Relaxed structures: Pt2SbAs

Biaxial strain was applied to Pt2SbAs in the (0001) plane. Positive strain is tensile. The atoms and the rest of the lattice relaxed, so that the only stress is the imposed one.

Pt2SbAs (P-6m2), -2% biaxial strain in the (0001) plane, relaxed in PBEsol (VASP):
{"group": "P-6m2", "cell": {"a": 3.953, "c": 5.56}, "sites": [["As", "1b", 0, 0, 0.5], ["Pt", "2i", "2/3", "1/3", 0.2571], ["Sb", "1c", "1/3", "2/3", 0]]}

Pt2SbAs (P-6m2), -1% biaxial strain in the (0001) plane, relaxed in PBEsol (VASP):
{"group": "P-6m2", "cell": {"a": 3.993, "c": 5.491}, "sites": [["As", "1b", 0, 0, 0.5], ["Pt", "2i", "2/3", "1/3", 0.2563], ["Sb", "1c", "1/3", "2/3", 0]]}

Pt2SbAs (P-6m2), +1% biaxial strain in the (0001) plane, relaxed in PBEsol (VASP):
{"group": "P-6m2", "cell": {"a": 4.074, "c": 5.398}, "sites": [["As", "1b", 0, 0, 0.5], ["Pt", "2i", "2/3", "1/3", 0.2551], ["Sb", "1c", "1/3", "2/3", 0]]}

Pt2SbAs (P-6m2), +2% biaxial strain in the (0001) plane, relaxed in PBEsol (VASP):
{"group": "P-6m2", "cell": {"a": 4.114, "c": 5.364}, "sites": [["As", "1b", 0, 0, 0.5], ["Pt", "2i", "2/3", "1/3", 0.2546], ["Sb", "1c", "1/3", "2/3", 0]]}

Pt2SbAs (P-6m2), +2% biaxial strain in the (0001) plane, other dimensions held, relaxed in PBEsol (VASP):
{"group": "P-6m2", "cell": {"a": 4.114, "c": 5.438}, "sites": [["As", "1b", 0, 0, 0.5], ["Pt", "2i", "2/3", "1/3", 0.255], ["Sb", "1c", "1/3", "2/3", 0]]}
